Relaxed structures: Sc3Cu7Zn2

One point defect at a time was put into Sc3Cu7Zn2: Sc vacancy (16-fold site); Cu vacancy (7-fold site). The perfect cell has 36 atoms. Its lattice was held, and the atoms relaxed.

Sc3Cu7Zn2 (C2/m), relaxed in r2SCAN:
{"group": "C2/m", "cell": {"a": 8.649, "b": 4.994, "c": 8.567, "beta": 109.67}, "sites": [["Cu", "2d", 0, 0.5, 0.5], ["Cu", "4i", 0.086, 0.5, 0.2537], ["Cu", "8j", 0.1662, 0.248, 0.7464], ["Sc", "2a", 0, 0, 0], ["Sc", "4i", 0.1416, 0, 0.4246], ["Zn", "4i", 0.1666, 0.5, 0.0005]]}

Sc3Cu7Zn2 (C2/m), relaxed in PBEsol:
{"group": "C2/m", "cell": {"a": 8.595, "b": 4.963, "c": 8.523, "beta": 109.64}, "sites": [["Cu", "2d", 0, 0.5, 0.5], ["Cu", "4i", 0.0861, 0.5, 0.2541], ["Cu", "8j", 0.166, 0.248, 0.746], ["Sc", "2a", 0, 0, 0], ["Sc", "4i", 0.1417, 0, 0.4249], ["Zn", "4i", "1/6", 0.5, 0.0006]]}

A neutral Sc vacancy (16-fold site) in Sc3Cu7Zn2 (C2/m), 36-atom cell, relaxed in r2SCAN:
35
Lattice="-2.4968 -1.4415 -8.0675 0 8.6493 0 7.4905 -4.3246 0" pbc="T T T"
Zn 2.526 -4.317 -8.059
Zn -0.052 -0.03 -8.062
Zn -2.476 4.346 -8.059
Sc 4.988 2.88 -7.688
Cu 3.743 -3.574 -6.027
Cu 0.018 -1.451 -6.018
Cu 4.995 -1.41 -6.028
Cu -1.247 0.742 -6.018
Cu 1.21 0.699 -6.03
Cu 3.724 0.703 -6.028
Cu 2.471 2.874 -6.028
Cu -1.223 5.029 -6.027
Cu 1.277 5.031 -6.028
Sc 2.497 -1.447 -4.579
Sc -0.005 2.886 -4.579
Cu 4.996 -2.817 -4.041
Cu 2.427 1.401 -4.045
Cu 0.058 5.735 -4.041
Sc -0.179 -0.103 -3.486
Sc 4.99 0.253 -3.543
Sc 2.714 4.195 -3.543
Cu 3.745 -2.15 -2.053
Cu 6.237 -2.126 -2.078
Cu 2.502 -0.014 -2.079
Cu 1.239 2.174 -2.079
Cu 0.01 4.318 -2.053
Cu 1.278 6.465 -2.078
Cu 3.739 2.159 -1.97
Cu 6.241 2.153 -1.998
Cu 4.985 4.328 -1.998
Sc 4.994 -0.008 -0.069
Sc 2.49 4.329 -0.069
Zn 2.477 -1.429 -0.032
Zn 0.001 2.859 -0.032
Zn 5.003 2.889 0

A neutral Sc vacancy (16-fold site) in Sc3Cu7Zn2 (C2/m), 36-atom cell, relaxed in PBEsol:
35
Lattice="-2.4813 -1.4326 -8.0265 0 8.5954 0 7.4438 -4.2977 0" pbc="T T T"
Zn 2.508 -4.291 -8.02
Zn -0.047 -0.027 -8.022
Zn -2.462 4.318 -8.02
Sc 4.959 2.863 -7.656
Cu 3.72 -3.556 -5.994
Cu 0.015 -1.44 -5.985
Cu 4.964 -1.402 -5.996
Cu -1.239 0.733 -5.985
Cu 1.205 0.696 -5.997
Cu 3.705 0.702 -5.995
Cu 2.46 2.858 -5.995
Cu -1.22 5 -5.994
Cu 1.268 5 -5.996
Sc 2.482 -1.437 -4.557
Sc -0.004 2.868 -4.557
Cu 4.964 -2.803 -4.02
Cu 2.417 1.396 -4.024
Cu 0.054 5.701 -4.02
Sc -0.173 -0.1 -3.468
Sc 4.96 0.241 -3.523
Sc 2.688 4.175 -3.523
Cu 6.199 -2.113 -2.068
Cu 2.483 -0.015 -2.069
Cu 1.228 2.157 -2.069
Cu 1.27 6.425 -2.068
Cu 3.721 -2.135 -2.045
Cu 3.716 2.145 -1.971
Cu 6.201 2.139 -1.997
Cu 0.012 4.29 -2.045
Cu 4.953 4.3 -1.997
Sc 4.963 -0.007 -0.059
Sc 2.476 4.302 -0.059
Zn 2.464 -1.421 -0.031
Zn 0.001 2.844 -0.031
Zn 4.971 2.87 -0.002

A neutral Cu vacancy (7-fold site) in Sc3Cu7Zn2 (C2/m), 36-atom cell, relaxed in r2SCAN:
35
Lattice="-2.4968 -1.4415 -8.0675 0 8.6493 0 7.4905 -4.3246 0" pbc="T T T"
Sc 2.526 -1.39 -7.965
Sc 4.99 2.897 -8.006
Sc -0.044 2.826 -7.927
Cu -1.24 0.711 -6.061
Cu 1.253 5.04 -6.057
Cu 3.727 -3.607 -6.003
Cu -0.017 -1.435 -6.04
Cu 4.984 -1.43 -6.004
Cu 1.225 0.73 -6.033
Cu 3.75 0.723 -6.04
Cu 2.5 2.907 -6.019
Cu -1.258 5.037 -6.023
Sc 2.445 -1.419 -4.684
Sc 0.015 2.913 -4.6
Sc 4.987 2.857 -4.629
Cu 5.002 -2.884 -4.029
Cu 2.501 1.436 -4.031
Cu 0.01 5.761 -4.04
Sc -0.004 0.009 -3.426
Sc 4.972 -0.043 -3.39
Sc 2.536 4.356 -3.395
Cu 6.267 -2.183 -2.059
Cu 2.487 -0.037 -2.069
Cu 5.036 4.312 -2.069
Cu 1.268 6.509 -2.07
Cu 6.223 2.132 -2.047
Cu 1.262 2.2 -2.044
Cu 3.766 2.162 -2.048
Cu 0.005 4.315 -2.038
Zn 4.935 -2.852 -0.066
Zn 2.559 -1.486 -0.084
Zn 7.443 -1.448 -0.013
Zn 2.516 1.403 -0.027
Zn 4.981 2.924 -0.021
Zn 0.034 5.782 -0.004

A neutral Cu vacancy (7-fold site) in Sc3Cu7Zn2 (C2/m), 36-atom cell, relaxed in PBEsol:
35
Lattice="-2.4813 -1.4326 -8.0265 0 8.5954 0 7.4438 -4.2977 0" pbc="T T T"
Sc 4.961 2.877 -7.976
Sc 2.51 -1.383 -7.933
Sc -0.04 2.81 -7.899
Cu 3.704 -3.585 -5.972
Cu -0.016 -1.426 -6.006
Cu 4.955 -1.421 -5.972
Cu -1.234 0.708 -6.021
Cu 1.218 0.725 -5.998
Cu 3.727 0.718 -6.006
Cu 2.485 2.888 -5.986
Cu -1.249 5.006 -5.991
Cu 1.246 5.009 -6.02
Sc 2.433 -1.412 -4.655
Sc 4.956 2.84 -4.603
Sc 0.015 2.893 -4.576
Cu 4.96 -2.86 -4.002
Cu 2.485 1.427 -4.011
Cu 0.009 5.726 -4.019
Sc -0.008 0.01 -3.409
Sc 4.942 -0.041 -3.375
Sc 2.518 4.328 -3.381
Cu 6.222 -2.164 -2.051
Cu 2.478 -0.039 -2.062
Cu 4.995 4.288 -2.059
Cu 1.266 6.464 -2.063
Cu 3.741 2.148 -2.04
Cu 6.186 2.123 -2.04
Cu 1.252 2.182 -2.037
Cu 0.005 4.288 -2.031
Zn 4.903 -2.833 -0.063
Zn 2.548 -1.478 -0.083
Zn 7.401 -1.44 -0.013
Zn 2.498 1.397 -0.022
Zn 4.953 2.903 -0.02
Zn 0.033 5.744 -0.004
